Computed properties of Ta2W3C2N3 (Pm)

This crystal was modelled from Nb2W3C2N3 (Pm; itself made from WN by substitution) by replacing Nb by Ta.

LDA: plane-wave DFT (Quantum ESPRESSO), gave the structure
SevenNet-l3i5: machine-learned potential, relaxed for itself
TPSS: meta-GGA DFT (VASP), relaxed for itself

Computing times, on virtual CPUs of a shared server
Method | k-points | One run
LDA (Quantum ESPRESSO) | 6×11×4 | 3.3 min on 8 CPUs
TPSS (VASP) | 6×11×4 | not given
SevenNet-l3i5 | n/a | 1 s on 1 CPU
One run is the wall time to compute the 10-atom cell from scratch, at fixed geometry with those k-points, plus any analysis of its bands, orbitals and charges, which differs between methods.

The density of states is a broadened average over interpolated bands, and can be 20% or more from the value at the Fermi level itself. The formation energy's elemental references include diamond-cubic C.

The crystal is monoclinic (Pm). Its primitive cell in POSCAR format:
Ta2W3C2N3
1.0
-1.6359 4.7337 0
0 0 2.8186
7.6522 0.001 0
C N Ta W
2 3 2 3
Direct
0.3381 0 0.0008
0.1302 0 0.6023
0.7318 0 0.7979
0.5361 0 0.4007
0.9311 0 0.1998
0.9991 0.5 0.9983
0.2004 0.5 0.4006
0.8001 0.5 0.6001
0.601 0.5 0.1995
0.3988 0.5 0.7998

Method | Formation energy (eV/atom) | Volume per atom (Å³) | Bulk modulus (GPa) | Density of states at E_F (states/eV per atom)
LDA | −0.843 | 10.21 | n/a | 0.19
SevenNet-l3i5 | −0.460 | 10.67 | 352 | n/a
TPSS | n/a | 10.56 | n/a | 0.20

It has no band gap in LDA, and the states at the Fermi level are mainly W d and Ta d.

At 0 K, SevenNet-l3i5 finds no imaginary vibration in a supercell of 80 atoms.